Al5BP6 (Cm)

This crystal was modelled from GaP (F-43m) by replacing 16.7% of the Ga by In in an ordered pattern, then replacing In by B, then replacing Ga by Al.

Method
Our DFT code relaxed the cell in PBEsol, with our DFT code's soft PAW datasets, plane waves to 420 eV, Gaussian smearing of 0.02 eV. That geometry also served for the hybrid HSE06@PBE (GPAW). A copy was also relaxed with the machine-learned potential PET-OMat-S.

Computing times, on virtual CPUs of a shared Intel Xeon (Granite Rapids) server
Method | k-points | One run
PBEsol (our DFT code) | 5×5×5 | 87 s on 1 CPU
r2SCAN (our DFT code) | 5×5×5 | 64 s on 1 CPU
HSE06@PBE (GPAW) | 3×3×3 | not given
PET-OMat-S | n/a | under 1 s on 1 CPU
One run is the wall time to compute the 12-atom cell from scratch, at fixed geometry with those k-points, plus any analysis of its bands, orbitals and charges, which differs between methods.

The HSE06@PBE k-mesh misses a band edge, which was reached by a step of 0.30 eV along the PBEsol bands. The formation energy's elemental references include orthorhombic P.

Structure
data_Al5BP6
_symmetry_space_group_name_H-M 'Cm'
_symmetry_Int_Tables_number 8
_cell_length_a 6.496
_cell_length_b 11.286
_cell_length_c 6.499
_cell_angle_alpha 90
_cell_angle_beta 109.27
_cell_angle_gamma 90
loop_
_atom_site_label
_atom_site_fract_x
_atom_site_fract_y
_atom_site_fract_z
P1 0.6682 0 0.891
P2 0.1131 0.1452 0.885
P3 0.1114 0 0.3285
P4 0.1219 0.3302 0.3806
B1 0.0023 0 0.9974
Al1 0.0022 0.3317 0
Al2 0.4969 0 0.5023
Al3 0.4985 0.3419 0.4998

Properties
Property | Method and value
Band gap (eV) | PBEsol gives 1.10, HSE06@PBE gives 1.94
Formation energy (eV/atom) | PBEsol gives −0.465, PET-OMat-S gives −0.504
Volume per atom (Å³) | PBEsol gives 18.74, PET-OMat-S gives 19.11
Mean static permittivity | PBEsol gives 11.0

In PBEsol the gap is indirect; the valence edge is mainly P p; the conduction edge is mainly Al p and P s.

Stability
At 0 K, PBEsol finds no imaginary vibration at the zone centre.